Zr4PtSi3 (Pm)

This crystal was built from Ti4PtSi3 (Pm; itself made from TiSi by substitution) by replacing Ti by Zr.

PBE: plane-wave DFT (VASP), gave the structure
MACE-MPA-0: machine-learned potential, relaxed for itself

Computing times, on virtual CPUs of a shared server
Method | k-points | One run
PBE (VASP) | 7×10×6 | 4.3 min on 2 CPUs
MACE-MPA-0 | n/a | under 1 s on 1 CPU
One run is the wall time to compute the 8-atom cell from scratch, at fixed geometry with those k-points, plus any analysis of its bands, orbitals and charges, which differs between methods.

The density of states is a broadened average over interpolated bands, and can be 20% or more from the value at the Fermi level itself.

Method | Formation energy (eV/atom) | Volume per atom (Å³) | Bulk modulus (GPa) | Density of states at E_F (states/eV per atom)
PBE | −0.929 | 18.48 | n/a | 0.69
MACE-MPA-0 | −0.949 | 18.34 | 137 | n/a

It has no band gap in PBE, and the states at the Fermi level are mainly Zr d.

At 0 K, MACE-MPA-0 finds no imaginary vibration in a supercell of 32 atoms.

{"space_group": "Pm (No. 6)", "abc_angstrom": [5.385, 3.827, 7.174], "angles": [90, 90.08, 90], "sites": [["Si", "1a", 0.1396, 0, 0.5416], ["Si", "1a", 0.3614, 0, 0.0419], ["Si", "1b", 0.6346, 0.5, 0.9577], ["Zr", "1b", 0.3814, 0.5, 0.3222], ["Zr", "1a", 0.6196, 0, 0.6793], ["Zr", "1a", 0.8756, 0, 0.1731], ["Zr", "1b", 0.1228, 0.5, 0.8248], ["Pt", "1b", 0.8649, 0.5, 0.4595]]}